Orthorhombic Hf3ZrSe8 from first principles

This crystal was built from Hf3ZrO8 (Pmm2; itself made from HfO2 by substitution) by replacing O by Se.

Method
VASP relaxed the cell in PBEsol, with PBE PAW potentials (Se, Zr_sv, Hf_pv), a 520 eV cutoff, Gaussian smearing of 0.02 eV. That geometry also served for the hybrid PBE0@PBE (GPAW) and r2SCAN (VASP).

Computing times, on virtual CPUs of a shared server
Method | k-points | One run
PBEsol (VASP) | 5×3×4 | not given
r2SCAN (VASP) | 5×3×4 | not given
PBE0@PBE (GPAW) | 3×2×2 | 4.6 min on 4 CPUs
One run is the wall time to compute the 12-atom cell from scratch, at fixed geometry with those k-points, plus any analysis of its bands, orbitals and charges, which differs between methods.

A machine-learned potential finds that this structure, once disturbed, distorts and gains at least 171 meV per atom.

Structure
The crystal is orthorhombic (Pmm2). Its primitive cell in extended XYZ format, in Å:
12
Lattice="0 0 -4.5642 -9.1193 0 0 0 6.6283 0" pbc="T T T"
Se -6.812 4.664 0
Se 0 5.251 -2.282
Se 0 1.963 -2.282
Se -6.825 1.362 0
Se -2.307 4.664 0
Se -4.56 5.285 -2.282
Se -4.56 1.964 -2.282
Se -2.294 1.362 0
Zr 0 6.623 0
Hf -6.834 3.315 -2.282
Hf -2.285 3.315 -2.282
Hf -4.56 0.003 0

Hf has 8 Se at 2.64 to 3.01 Å; Zr has 8 Se at 2.66 to 3.03 Å.

Properties
Property | Method and value
Band gap (eV) | PBEsol gives 0.08, PBE0@PBE gives 1.70, r2SCAN gives 0.52
Formation energy (eV/atom) | PBEsol gives −1.051
Volume per atom (Å³) | PBEsol gives 22.99

The machine-learned potential SevenNet-l3i5 has no result, as it relaxes the crystal to another structure.